Computed properties of La3CuN (P4/mmm)

La3CuN was modelled from La3ZnN (P4/mmm) by replacing Zn by Cu.

How was it computed?
Our DFT code relaxed the cell in r2SCAN, with our DFT code's soft PAW datasets, plane waves to 500 eV, Gaussian smearing of 0.1 eV. A copy was also relaxed with PBEsol (our DFT code).

Computing times, on virtual CPUs of a shared AMD EPYC server
Method | k-points | One run
r2SCAN (our DFT code) | 9×9×4 | 37 s on 1 CPU
PBEsol (our DFT code) | 9×9×4 | 20 s on 1 CPU
TM (VASP) | 9×9×4 | not given
HSE06 (our DFT code) | 7×7×3 | 48 s on 2 CPUs
One run is the wall time to compute the 5-atom cell from scratch, at fixed geometry with those k-points, plus any analysis of its bands, orbitals and charges, which differs between methods.

The plasma energy is the unscreened one, from the bands' slopes on the Fermi surface, which was sampled on a fine grid of its own, and not on the k-mesh. It is not the plasmon's energy, which is shifted by transitions between bands. Among metals that have been measured, Drude fits to optical data mostly come within 10% of such values for simple and noble metals. They are up to about 40% lower for transition metals and their compounds, and lower still for strongly correlated ones. The mean over directions is a root mean square. The resistivity is only the part that phonons cause in a perfect, ordered crystal, by the Boltzmann equation with harmonic phonons and no thermal expansion. In tests, half of 74 compounds measured 1.1 to 2 times r2SCAN's value, or 1.2 to 2.1 times PBEsol's, in part from their defects. A quarter measured more, carbides often several times as much, and a few about a third less than was computed. With a mean free path under about 3 nm a real metal's resistivity begins to saturate. That is left out, and may be why PBEsol puts titanium's and vanadium's about 25% high. Vanadium's is 60% high in r2SCAN, which makes its coupling too strong. The mean over directions is the inverse of the mean conductivity, and is near a polycrystal's value.

Where are the atoms?
The crystal is tetragonal (P4/mmm). Its primitive cell in fractional coordinates:
a, b, c = 3.801, 3.801, 8.176 Å; α, β, γ = 90°, 90°, 90°
N 0.5 0.5 0
Cu 0 0 0.5
La 0 0 0
La 0.5 0.5 0.2946
La 0.5 0.5 0.7054

What does the calculation predict?
Formation energy (eV/atom): r2SCAN gives −0.656, PBEsol gives −0.623
Volume per atom (Å³): r2SCAN gives 23.63, PBEsol gives 22.56
Resistivity from phonons at 300 K (mean over directions), in μΩ cm: r2SCAN gives 75.2, PBEsol gives 42.7
Drude plasma energy (mean over directions), in eV: r2SCAN gives 4.39, PBEsol gives 4.60

It has no band gap in r2SCAN, and the states at the Fermi level are mainly La d. It has none in HSE06 either. SCAN in the program GPAW has no result, as it didn't converge within the allowed steps.

What is known of its stability?
At 0 K, r2SCAN finds no imaginary vibration in a supercell of 160 atoms.